Relaxed structures: Ge6SSe4Te

One point defect at a time was put into Ge6SSe4Te: Ge vacancy (site 6 of 6); Se-on-Ge antisite (site 6 of 6); Cu interstitial. The perfect cell has 24 atoms. Its lattice was held, and the atoms relaxed.

Ge6SSe4Te (P1), relaxed in r2SCAN (doubtful: it relaxed to a cell whose proportions differ from the given one's by over 8%):
24
Lattice="2.2839 -3.9356 -6.389 -2.2855 -3.9382 6.3901 -9.1373 -1.9686 -6.793" pbc="T T T"
Ge -4.429 -5.903 -9.993
Se -6.412 -5.904 -8.223
Ge -5.593 -7.874 -6.677
Ge -1.858 -5.905 -6.655
Ge -5.592 -3.937 -6.677
S -7.462 -7.874 -5.028
S -7.461 -3.937 -5.028
Se -3.789 -5.905 -4.909
Se -3.788 -1.968 -4.91
Te -0.059 -3.936 -4.825
Ge -6.714 -5.905 -3.604
Ge -2.95 -7.874 -3.396
Ge -2.949 -3.937 -3.396
Ge 0.98 -5.905 -3.187
Ge 0.98 -1.968 -3.187
Se -5.028 -7.874 -1.764
Se -8.696 -5.906 -1.833
Se -5.027 -3.937 -1.765
Se -1.006 -5.906 -1.56
Se -1.005 -1.969 -1.561
Ge -4.143 -5.906 -0.266
Ge -0.098 -7.874 -0.103
Ge -0.097 -3.937 -0.103
Te -2.344 -3.938 1.565

A neutral Ge vacancy (site 6 of 6) in Ge6SSe4Te (P1), 24-atom cell, relaxed in PBEsol:
23
Lattice="2.2792 -3.9344 -6.4192 -2.2857 -3.9434 6.4225 -8.2676 -1.9736 -6.5175" pbc="T T T"
Se -5.738 -5.919 -8.01
Ge -1.489 -5.895 -6.58
Ge -4.978 -7.845 -6.456
Ge -7.943 -5.907 -6.418
Ge -4.933 -3.996 -6.421
S -6.942 -7.7 -4.969
S -6.916 -4.136 -4.956
Se -3.466 -5.901 -4.797
Te 0.037 -3.95 -4.796
Se -3.458 -1.969 -4.805
Ge -6.07 -5.913 -3.47
Ge -2.607 -3.909 -3.274
Ge -2.436 -7.906 -3.17
Ge 1.048 -5.921 -3.095
Ge 1.017 -1.953 -3.124
Se -4.653 -7.884 -1.654
Se -4.696 -3.931 -1.66
Se -8.061 -5.921 -1.607
Se -1.031 -5.946 -1.576
Se -1.062 -1.926 -1.571
Ge -3.775 -5.911 -0.125
Te -2.195 -3.93 1.595
Ge -2.338 -3.925 6.285

A neutral Ge vacancy (site 6 of 6) in Ge6SSe4Te (P1), 24-atom cell, relaxed in r2SCAN (doubtful: it relaxed to a cell whose proportions differ from the given one's by over 8%):
23
Lattice="2.2839 -3.9356 -6.389 -2.2855 -3.9382 6.3901 -9.1373 -1.9686 -6.793" pbc="T T T"
Se -6.444 -5.899 -8.241
Se -2.659 -3.963 -8.144
Ge -5.721 -7.806 -6.709
Ge -8.775 -5.918 -6.683
Ge -5.713 -4.002 -6.688
Ge -1.84 -5.907 -6.632
S -7.617 -7.664 -5.205
S -7.596 -4.133 -5.183
Se -3.803 -5.904 -4.9
Se -3.769 -1.965 -4.865
Te -0.057 -3.936 -4.794
Ge -6.807 -5.9 -3.738
Ge -2.846 -7.901 -3.35
Ge -2.954 -3.93 -3.384
Ge 0.938 -5.922 -3.125
Ge 0.913 -1.95 -3.134
Se -8.797 -5.904 -1.86
Se -5.009 -3.921 -1.752
Se -0.984 -5.914 -1.514
Se -1.032 -1.933 -1.549
Ge -0.135 -7.876 -0.153
Ge -4.109 -5.915 -0.222
Te -2.209 -3.934 1.559

A neutral Se-on-Ge antisite (site 6 of 6) in Ge6SSe4Te (P1), 24-atom cell, relaxed in PBEsol:
24
Lattice="2.2792 -3.9344 -6.4192 -2.2857 -3.9434 6.4225 -8.2676 -1.9736 -6.5175" pbc="T T T"
Se -3.861 -5.902 -9.605
Se -5.701 -5.91 -8.08
Ge -1.478 -5.883 -6.529
Ge -4.91 -7.931 -6.443
Ge -8.114 -5.927 -6.416
Ge -4.912 -3.932 -6.39
S -6.977 -7.679 -5.085
S -7.004 -4.186 -5.085
Se -3.452 -5.888 -4.812
Te 0.059 -3.932 -4.83
Se -3.474 -1.968 -4.778
Ge -6.084 -5.921 -3.515
Ge -2.553 -3.961 -3.241
Ge -2.467 -7.864 -3.093
Ge 1.048 -5.918 -3.123
Ge 1.033 -1.956 -3.124
Se -4.624 -7.8 -1.613
Se -1.029 -5.964 -1.607
Se -8.04 -5.914 -1.642
Se -4.643 -3.977 -1.632
Se -1.03 -1.913 -1.613
Ge -3.777 -5.906 -0.095
Te -2.184 -3.929 1.559
Ge -2.287 -3.95 6.304

A neutral Se-on-Ge antisite (site 6 of 6) in Ge6SSe4Te (P1), 24-atom cell, relaxed in r2SCAN (doubtful: it relaxed to a cell whose proportions differ from the given one's by over 8%):
24
Lattice="2.2839 -3.9356 -6.389 -2.2855 -3.9382 6.3901 -9.1373 -1.9686 -6.793" pbc="T T T"
Se -4.466 -5.904 -9.735
Se -6.234 -5.904 -8.237
Ge -9.073 -5.903 -6.772
Ge -5.657 -7.94 -6.675
Ge -5.674 -3.878 -6.658
Ge -1.809 -5.891 -6.55
S -7.73 -7.601 -5.449
S -7.757 -4.221 -5.448
Se -3.768 -5.897 -4.854
Te -0.032 -3.941 -4.824
Se -3.725 -1.976 -4.789
Ge -6.86 -5.901 -3.922
Ge -2.867 -7.842 -3.257
Ge -2.899 -3.965 -3.313
Ge 0.959 -5.892 -3.131
Ge 0.959 -1.988 -3.142
Se -8.753 -5.906 -1.906
Se -4.898 -7.807 -1.631
Se -1.046 -5.965 -1.609
Se -4.932 -3.975 -1.647
Se -1.036 -1.936 -1.613
Ge -4.066 -5.896 -0.121
Te -2.198 -3.934 1.582
Ge -2.398 -3.949 6.213

A neutral Cu interstitial in Ge6SSe4Te (P1), 24-atom cell, relaxed in PBEsol:
25
Lattice="2.2792 -3.9344 -6.4192 -2.2857 -3.9434 6.4225 -8.2676 -1.9736 -6.5175" pbc="T T T"
Ge -7.088 -3.914 -9.642
Se -5.806 -5.89 -8.017
Ge -8.177 -6.005 -6.503
Ge -1.5 -5.98 -6.529
Ge -4.922 -3.95 -6.477
Ge -4.913 -7.88 -6.417
Ge -8.057 -2.118 -6.412
S -6.891 -7.845 -4.852
S -6.964 -3.856 -4.872
Se -3.524 -5.828 -4.809
Te 0.043 -3.883 -4.768
Se -3.545 -1.977 -4.818
Ge -6.028 -6.008 -3.373
Ge -6.048 -2.035 -3.389
Ge -2.48 -3.968 -3.161
Ge 1.097 -5.925 -3.126
Se -4.864 -7.798 -1.689
Se -4.73 -3.881 -1.691
Se -8.08 -5.862 -1.611
Se -1.015 -5.815 -1.569
Se -0.869 -2.025 -1.519
Cu -2.3 -7.928 -1.063
Ge -3.84 -5.889 -0.148
Te -2.282 -3.914 1.604
Ge -4.848 -3.953 2.915
